Relaxed structures: KInHf2Se6

In KInHf2Se6 at 4 GPa, every K atom was replaced by Na or Cs. Each began in the structure of KInHf2Se6, and the atoms and the lattice relaxed at 4 GPa within its symmetry.

KInHf2Se6 (Amm2), at 4 GPa, relaxed in PBEsol (VASP):
{"group": "Amm2", "cell": {"a": 9.879, "b": 7.474, "c": 7.047}, "sites": [["Hf", "4c", 0.2511, 0, 0.522], ["In", "2b", 0.5, 0, 0.8573], ["K", "2a", 0, 0, 0.9971], ["Se", "2a", 0, 0, 0.4681], ["Se", "2b", 0.5, 0, 0.4579], ["Se", "8f", 0.2716, 0.2194, 0.8084]]}

NaInHf2Se6 (Amm2), at 4 GPa, relaxed in PBEsol (VASP):
{"group": "Amm2", "cell": {"a": 9.137, "b": 8.034, "c": 6.495}, "sites": [["Hf", "4c", 0.257, 0, 0.5257], ["In", "2b", 0.5, 0, 0.9351], ["Na", "2a", 0, 0, 0.9536], ["Se", "2a", 0, 0, 0.3912], ["Se", "2b", 0.5, 0, 0.3417], ["Se", "8f", 0.2643, 0.1988, 0.8462]]}

CsInHf2Se6 (Amm2), at 4 GPa, relaxed in PBEsol (VASP):
{"group": "Amm2", "cell": {"a": 9.994, "b": 7.317, "c": 7.282}, "sites": [["Cs", "2a", 0, 0, 0.0179], ["Hf", "4c", 0.2515, 0, 0.5156], ["In", "2b", 0.5, 0, 0.8553], ["Se", "2a", 0, 0, 0.5022], ["Se", "2b", 0.5, 0, 0.4778], ["Se", "8f", 0.277, 0.228, 0.7933]]}
